Relaxed structures: NiCuSb2

Biaxial strain was applied to NiCuSb2 in the (11-20) plane. Positive strain is tensile. The atoms and the rest of the lattice relaxed, so that the only stress is the imposed one.

NiCuSb2 (P-3m1), relaxed in SCAN+rVV10 (VASP):
{"group": "P-3m1", "cell": {"a": 4.032, "c": 5.048}, "sites": [["Cu", "1b", 0, 0, 0.5], ["Ni", "1a", 0, 0, 0], ["Sb", "2d", "1/3", "2/3", 0.2275]]}

NiCuSb2 (P-3m1), relaxed in HSE06 (our DFT code):
{"group": "P-3m1", "cell": {"a": 4.046, "c": 5.156}, "sites": [["Cu", "1b", 0, 0, 0.5], ["Ni", "1a", 0, 0, 0], ["Sb", "2d", "1/3", "2/3", 0.2201]]}

NiCuSb2 (P-3m1), relaxed in HSEsol (our DFT code):
{"group": "P-3m1", "cell": {"a": 4.007, "c": 5.084}, "sites": [["Cu", "1b", 0, 0, 0.5], ["Ni", "1a", 0, 0, 0], ["Sb", "2d", "1/3", "2/3", 0.2218]]}

NiCuSb2 (P-3m1), relaxed in rev-vdW-DF2 (CP2K):
{"group": "P-3m1", "cell": {"a": 4.143, "c": 5.159}, "sites": [["Cu", "1b", 0, 0, 0.5], ["Ni", "1a", 0, 0, 0], ["Sb", "2d", "1/3", "2/3", 0.2282]]}

NiCuSb2 (P-3m1), -2% biaxial strain in the (11-20) plane, relaxed in r2SCAN (our DFT code):
{"group": "C2/m", "cell": {"a": 6.898, "b": 4.137, "c": 5.003, "beta": 90.0}, "sites": [["Cu", "2c", 0, 0, 0.5], ["Ni", "2a", 0, 0, 0], ["Sb", "4i", 0.1627, 0.5, 0.7725]]}

NiCuSb2 (P-3m1), -2% biaxial strain in the (11-20) plane, relaxed in PBEsol (our DFT code):
{"group": "C2/m", "cell": {"a": 6.866, "b": 4.122, "c": 4.941, "beta": 90.0}, "sites": [["Cu", "2c", 0, 0, 0.5], ["Ni", "2a", 0, 0, 0], ["Sb", "4i", 0.1627, 0.5, 0.7701]]}

NiCuSb2 (P-3m1), -2% biaxial strain in the (11-20) plane, relaxed in SCAN+rVV10 (VASP):
{"group": "C2/m", "cell": {"a": 6.843, "b": 4.105, "c": 4.947, "beta": 90.0}, "sites": [["Cu", "2c", 0, 0, 0.5], ["Ni", "2a", 0, 0, 0], ["Sb", "4i", 0.163, 0.5, 0.7709]]}

NiCuSb2 (P-3m1), -2% biaxial strain in the (11-20) plane, relaxed in HSE06 (our DFT code):
{"group": "C2/m", "cell": {"a": 6.868, "b": 4.116, "c": 5.051, "beta": 90.0}, "sites": [["Cu", "2c", 0, 0, 0.5], ["Ni", "2a", 0, 0, 0], ["Sb", "4i", 0.1627, 0.5, 0.7776]]}

NiCuSb2 (P-3m1), -2% biaxial strain in the (11-20) plane, relaxed in HSEsol (our DFT code):
{"group": "C2/m", "cell": {"a": 6.801, "b": 4.076, "c": 4.982, "beta": 90.0}, "sites": [["Cu", "2c", 0, 0, 0.5], ["Ni", "2a", 0, 0, 0], ["Sb", "4i", 0.1628, 0.5, 0.776]]}

NiCuSb2 (P-3m1), -2% biaxial strain in the (11-20) plane, relaxed in rev-vdW-DF2 (CP2K):
{"group": "C2/m", "cell": {"a": 7.032, "b": 4.22, "c": 5.055, "beta": 90.0}, "sites": [["Cu", "2c", 0, 0, 0.5], ["Ni", "2a", 0, 0, 0], ["Sb", "4i", 0.1631, 0.5, 0.7705]]}

NiCuSb2 (P-3m1), -1% biaxial strain in the (11-20) plane, relaxed in r2SCAN (our DFT code):
{"group": "C2/m", "cell": {"a": 6.969, "b": 4.1, "c": 5.054, "beta": 90.0}, "sites": [["Cu", "2c", 0, 0, 0.5], ["Ni", "2a", 0, 0, 0], ["Sb", "4i", 0.1647, 0.5, 0.7734]]}

NiCuSb2 (P-3m1), -1% biaxial strain in the (11-20) plane, relaxed in PBEsol (our DFT code):
{"group": "C2/m", "cell": {"a": 6.936, "b": 4.083, "c": 4.991, "beta": 90.0}, "sites": [["Cu", "2c", 0, 0, 0.5], ["Ni", "2a", 0, 0, 0], ["Sb", "4i", 0.1647, 0.5, 0.7707]]}

NiCuSb2 (P-3m1), -1% biaxial strain in the (11-20) plane, relaxed in SCAN+rVV10 (VASP):
{"group": "C2/m", "cell": {"a": 6.913, "b": 4.07, "c": 4.998, "beta": 90.0}, "sites": [["Cu", "2c", 0, 0, 0.5], ["Ni", "2a", 0, 0, 0], ["Sb", "4i", 0.1649, 0.5, 0.7716]]}

NiCuSb2 (P-3m1), -1% biaxial strain in the (11-20) plane, relaxed in rev-vdW-DF2 (CP2K):
{"group": "C2/m", "cell": {"a": 7.103, "b": 4.18, "c": 5.107, "beta": 90.0}, "sites": [["Cu", "2c", 0, 0, 0.5], ["Ni", "2a", 0, 0, 0], ["Sb", "4i", 0.165, 0.5, 0.7711]]}

NiCuSb2 (P-3m1), +1% biaxial strain in the (11-20) plane, relaxed in r2SCAN (our DFT code):
{"group": "C2/m", "cell": {"a": 7.109, "b": 4.028, "c": 5.156, "beta": 90.0}, "sites": [["Cu", "2c", 0, 0, 0.5], ["Ni", "2a", 0, 0, 0], ["Sb", "4i", 0.1687, 0.5, 0.7751]]}

NiCuSb2 (P-3m1), +1% biaxial strain in the (11-20) plane, relaxed in PBEsol (our DFT code):
{"group": "C2/m", "cell": {"a": 7.076, "b": 4.007, "c": 5.092, "beta": 90.0}, "sites": [["Cu", "2c", 0, 0, 0.5], ["Ni", "2a", 0, 0, 0], ["Sb", "4i", 0.1687, 0.5, 0.7721]]}

NiCuSb2 (P-3m1), +1% biaxial strain in the (11-20) plane, relaxed in SCAN+rVV10 (VASP):
{"group": "C2/m", "cell": {"a": 7.053, "b": 3.996, "c": 5.099, "beta": 90.0}, "sites": [["Cu", "2c", 0, 0, 0.5], ["Ni", "2a", 0, 0, 0], ["Sb", "4i", 0.1686, 0.5, 0.7733]]}

NiCuSb2 (P-3m1), +1% biaxial strain in the (11-20) plane, relaxed in HSE06 (our DFT code):
{"group": "C2/m", "cell": {"a": 7.078, "b": 4.011, "c": 5.206, "beta": 90.0}, "sites": [["Cu", "2c", 0, 0, 0.5], ["Ni", "2a", 0, 0, 0], ["Sb", "4i", 0.1688, 0.5, 0.7809]]}

NiCuSb2 (P-3m1), +1% biaxial strain in the (11-20) plane, relaxed in HSEsol (our DFT code):
{"group": "C2/m", "cell": {"a": 7.009, "b": 3.972, "c": 5.135, "beta": 90.0}, "sites": [["Cu", "2c", 0, 0, 0.5], ["Ni", "2a", 0, 0, 0], ["Sb", "4i", 0.1687, 0.5, 0.779]]}

NiCuSb2 (P-3m1), +1% biaxial strain in the (11-20) plane, relaxed in rev-vdW-DF2 (CP2K):
{"group": "C2/m", "cell": {"a": 7.247, "b": 4.103, "c": 5.21, "beta": 90.0}, "sites": [["Cu", "2c", 0, 0, 0.5], ["Ni", "2a", 0, 0, 0], ["Sb", "4i", 0.1686, 0.5, 0.7724]]}

NiCuSb2 (P-3m1), +2% biaxial strain in the (11-20) plane, relaxed in r2SCAN (our DFT code):
{"group": "C2/m", "cell": {"a": 7.18, "b": 3.992, "c": 5.207, "beta": 90.0}, "sites": [["Cu", "2c", 0, 0, 0.5], ["Ni", "2a", 0, 0, 0], ["Sb", "4i", 0.1708, 0.5, 0.776]]}

NiCuSb2 (P-3m1), +2% biaxial strain in the (11-20) plane, relaxed in PBEsol (our DFT code):
{"group": "C2/m", "cell": {"a": 7.146, "b": 3.968, "c": 5.142, "beta": 90.0}, "sites": [["Cu", "2c", 0, 0, 0.5], ["Ni", "2a", 0, 0, 0], ["Sb", "4i", 0.171, 0.5, 0.7728]]}

NiCuSb2 (P-3m1), +2% biaxial strain in the (11-20) plane, relaxed in SCAN+rVV10 (VASP):
{"group": "C2/m", "cell": {"a": 7.123, "b": 3.961, "c": 5.149, "beta": 90.0}, "sites": [["Cu", "2c", 0, 0, 0.5], ["Ni", "2a", 0, 0, 0], ["Sb", "4i", 0.1706, 0.5, 0.7741]]}

NiCuSb2 (P-3m1), +2% biaxial strain in the (11-20) plane, relaxed in HSE06 (our DFT code):
{"group": "C2/m", "cell": {"a": 7.148, "b": 3.976, "c": 5.257, "beta": 90.0}, "sites": [["Cu", "2c", 0, 0, 0.5], ["Ni", "2a", 0, 0, 0], ["Sb", "4i", 0.171, 0.5, 0.7819]]}

NiCuSb2 (P-3m1), +2% biaxial strain in the (11-20) plane, relaxed in HSEsol (our DFT code):
{"group": "C2/m", "cell": {"a": 7.079, "b": 3.936, "c": 5.186, "beta": 90.0}, "sites": [["Cu", "2c", 0, 0, 0.5], ["Ni", "2a", 0, 0, 0], ["Sb", "4i", 0.1709, 0.5, 0.7797]]}

NiCuSb2 (P-3m1), +2% biaxial strain in the (11-20) plane, relaxed in rev-vdW-DF2 (CP2K):
{"group": "C2/m", "cell": {"a": 7.319, "b": 4.065, "c": 5.261, "beta": 90.0}, "sites": [["Cu", "2c", 0, 0, 0.5], ["Ni", "2a", 0, 0, 0], ["Sb", "4i", 0.1705, 0.5, 0.773]]}

NiCuSb2 (P-3m1), +2% biaxial strain in the (11-20) plane, other dimensions held, relaxed in r2SCAN (our DFT code):
{"group": "C2/m", "cell": {"a": 7.18, "b": 4.064, "c": 5.207, "beta": 90.0}, "sites": [["Cu", "2c", 0, 0, 0.5], ["Ni", "2a", 0, 0, 0], ["Sb", "4i", 0.1687, 0.5, 0.7772]]}

NiCuSb2 (P-3m1), +2% biaxial strain in the (11-20) plane, other dimensions held, relaxed in PBEsol (our DFT code):
{"group": "C2/m", "cell": {"a": 7.146, "b": 4.045, "c": 5.142, "beta": 90.0}, "sites": [["Cu", "2c", 0, 0, 0.5], ["Ni", "2a", 0, 0, 0], ["Sb", "4i", 0.1687, 0.5, 0.7739]]}

NiCuSb2 (P-3m1), +2% biaxial strain in the (11-20) plane, other dimensions held, relaxed in SCAN+rVV10 (VASP):
{"group": "C2/m", "cell": {"a": 7.123, "b": 4.032, "c": 5.149, "beta": 90.0}, "sites": [["Cu", "2c", 0, 0, 0.5], ["Ni", "2a", 0, 0, 0], ["Sb", "4i", 0.1687, 0.5, 0.7751]]}

NiCuSb2 (P-3m1), +2% biaxial strain in the (11-20) plane, other dimensions held, relaxed in HSE06 (our DFT code):
{"group": "C2/m", "cell": {"a": 7.148, "b": 4.046, "c": 5.257, "beta": 90.0}, "sites": [["Cu", "2c", 0, 0, 0.5], ["Ni", "2a", 0, 0, 0], ["Sb", "4i", 0.1689, 0.5, 0.7834]]}

NiCuSb2 (P-3m1), +2% biaxial strain in the (11-20) plane, other dimensions held, relaxed in HSEsol (our DFT code):
{"group": "C2/m", "cell": {"a": 7.079, "b": 4.007, "c": 5.186, "beta": 90.0}, "sites": [["Cu", "2c", 0, 0, 0.5], ["Ni", "2a", 0, 0, 0], ["Sb", "4i", 0.1688, 0.5, 0.7811]]}

NiCuSb2 (P-3m1), +2% biaxial strain in the (11-20) plane, other dimensions held, relaxed in rev-vdW-DF2 (CP2K):
{"group": "C2/m", "cell": {"a": 7.319, "b": 4.143, "c": 5.261, "beta": 90.0}, "sites": [["Cu", "2c", 0, 0, 0.5], ["Ni", "2a", 0, 0, 0], ["Sb", "4i", 0.1686, 0.5, 0.7741]]}
